Crystal record: ZrRh6Ge4 (P-6m2)

The starting structure is a calculated one, made by putting other elements into a structure from the Materials Project or the Crystallography Open Database and relaxing it with the learned potential PET-OMat.

Method
The geometry is from r2SCAN (our DFT code, 500 eV cutoff) under symmetry constraints. Values from PBEsol (our DFT code), the machine-learned potential MACE-MPA-0 and the hybrid HSE06 (our DFT code) follow a separate relaxation.

Computing times, on virtual CPUs of a shared AMD EPYC server
Method | k-points | One run
r2SCAN (our DFT code) | 5×5×8 | 89 s on 1 CPU
r2SCAN (VASP) | 5×5×8 | not given
PBEsol (our DFT code) | 5×5×8 | 41 s on 1 CPU
r2SCAN-L (VASP) | 5×5×8 | not given
r2SCAN (our DFT code, second run) | 5×5×8 | 49 s on 1 CPU
HSE06 (our DFT code) | 5×5×8 | 74 s on 8 CPUs
MACE-MPA-0 | n/a | under 1 s on 1 CPU
One run is the wall time to compute the 11-atom cell from scratch, at fixed geometry with those k-points, plus any analysis of its bands, orbitals and charges, which differs between methods.

HSE06 tends to make a metal's bands too wide and its moments too large, so a GGA is often nearer to measurement. The density of states is a broadened average over interpolated bands, and can be 20% or more from the value at the Fermi level itself. The k-mesh alone can make changes of about 3% in the density of states, so its trend here is hardly resolved.

Properties
Formation energy (eV/atom): r2SCAN gives −0.676, PBEsol gives −0.683, MACE-MPA-0 gives −0.662, HSE06 gives −0.864
Bulk modulus (GPa): PBEsol gives 217, MACE-MPA-0 gives 190, HSE06 gives 220
Density of states within 0.4 eV of E_F (states/eV per atom): r2SCAN gives 0.45, PBEsol gives 0.47, HSE06 gives 0.30
Shear modulus (GPa): PBEsol gives 81, MACE-MPA-0 gives 70, HSE06 gives 86

Stability
At 0 K, PBEsol finds no imaginary vibration at the zone centre.

Structure
data_ZrRh6Ge4
_symmetry_space_group_name_H-M 'P-6m2'
_symmetry_Int_Tables_number 187
_cell_length_a 7.151
_cell_length_b 7.151
_cell_length_c 3.738
_cell_angle_alpha 90
_cell_angle_beta 90
_cell_angle_gamma 120
loop_
_atom_site_label
_atom_site_fract_x
_atom_site_fract_y
_atom_site_fract_z
Ge1 0 0 0
Ge2 0.0572 0.5286 0.5
Zr1 0.6667 0.3333 0
Rh1 0.1999 0.3999 0
Rh2 0.2772 0.1386 0.5